Relaxed structures: Pt2Si3

Biaxial strain was applied to Pt2Si3 in the (0001) plane. Positive strain is tensile. The atoms and the rest of the lattice relaxed, so that the only stress is the imposed one.

Pt2Si3 (P63/mmc), -0.75% biaxial strain in the (0001) plane, relaxed in PBE:
{"group": "P6_3/mmc", "cell": {"a": 3.912, "c": 12.155}, "sites": [["Pt", "4f", "1/3", "2/3", 0.1373], ["Si", "2b", 0, 0, 0.25], ["Si", "4f", "1/3", "2/3", 0.5646]]}

Pt2Si3 (P63/mmc), -1.5% biaxial strain in the (0001) plane, relaxed in PBE:
{"group": "P6_3/mmc", "cell": {"a": 3.882, "c": 12.215}, "sites": [["Pt", "4f", "1/3", "2/3", 0.1377], ["Si", "2b", 0, 0, 0.25], ["Si", "4f", "1/3", "2/3", 0.5635]]}

Pt2Si3 (P63/mmc), -2.25% biaxial strain in the (0001) plane, relaxed in PBE:
{"group": "P6_3/mmc", "cell": {"a": 3.852, "c": 12.281}, "sites": [["Pt", "4f", "1/3", "2/3", 0.1382], ["Si", "2b", 0, 0, 0.25], ["Si", "4f", "1/3", "2/3", 0.5623]]}

Pt2Si3 (P63/mmc), -2.25% biaxial strain in the (0001) plane, other dimensions held, relaxed in PBE:
{"group": "P6_3/mmc", "cell": {"a": 3.852, "c": 12.096}, "sites": [["Pt", "4f", "1/3", "2/3", 0.1379], ["Si", "2b", 0, 0, 0.25], ["Si", "4f", "1/3", "2/3", 0.5634]]}
